Monoclinic MgCd2ZnS4 from first principles

The starting structure is that of CdZnS2 (P3m1), with half of the Zn replaced by Mg in one ordered arrangement.

Method
PBEsol: plane-wave DFT (our DFT code), gave the structure
HSE06@PBE: hybrid DFT (GPAW), at the PBEsol geometry
PET-OMat-S: machine-learned potential, relaxed for itself
r2SCAN+D4: meta-GGA DFT (our DFT code), relaxed for itself

Computing times, on virtual CPUs of a shared Intel Xeon (Granite Rapids) server
Method | k-points | One run
PBEsol (our DFT code) | 4×6×4 | 74 s on 1 CPU
r2SCAN+D4 (our DFT code) | 4×6×4 | 64 s on 1 CPU
HSE06@PBE (GPAW) | 2×4×2 | not given
PET-OMat-S | n/a | under 1 s on 1 CPU
One run is the wall time to compute the 8-atom cell from scratch, at fixed geometry with those k-points, plus any analysis of its bands, orbitals and charges, which differs between methods.

The formation energy's elemental references include the S8 molecule.

Properties
Property | PBEsol | HSE06@PBE | PET-OMat-S | r2SCAN+D4
Band gap (eV) | 1.65 | 2.75 | n/a | 2.25
Formation energy (eV/atom) | −0.869 | n/a | −0.866 | n/a
Volume per atom (Å³) | 22.74 | n/a | 23.86 | 22.95
Mean static permittivity | 8.6 | n/a | n/a | 8.0
Bulk modulus (GPa) | 63 | n/a | 56 | 65
Harmonic-mean electron mass (m_e) | 0.170 | n/a | n/a | 0.205
Harmonic-mean hole mass (m_e) | 0.46 | n/a | n/a | 0.54

In PBEsol the gap is direct; the valence edge is mainly S p; the conduction edge is mainly Cd s and S s.

Stability
At 0 K, PBEsol finds no imaginary vibration at the zone centre.

Structure
The crystal is monoclinic (Pm). Its primitive cell in fractional coordinates:
a, b, c = 6.542, 3.998, 6.955 Å; α, β, γ = 90°, 89.94°, 90°
Mg 0.9972 0.5 0.5004
S 0.8905 0.5 0.156
S 0.3534 0 0.0012
S 0.8869 0 0.6788
S 0.3699 0.5 0.4976
Zn 0.9978 0 0.9995
Cd 0.5055 0.5 0.1619
Cd 0.5027 0 0.6712

Mg has 4 S at 2.44 to 2.50 Å; Zn has 4 S at 2.33 to 2.38 Å; Cd has 4 S at 2.49 to 2.52 Å.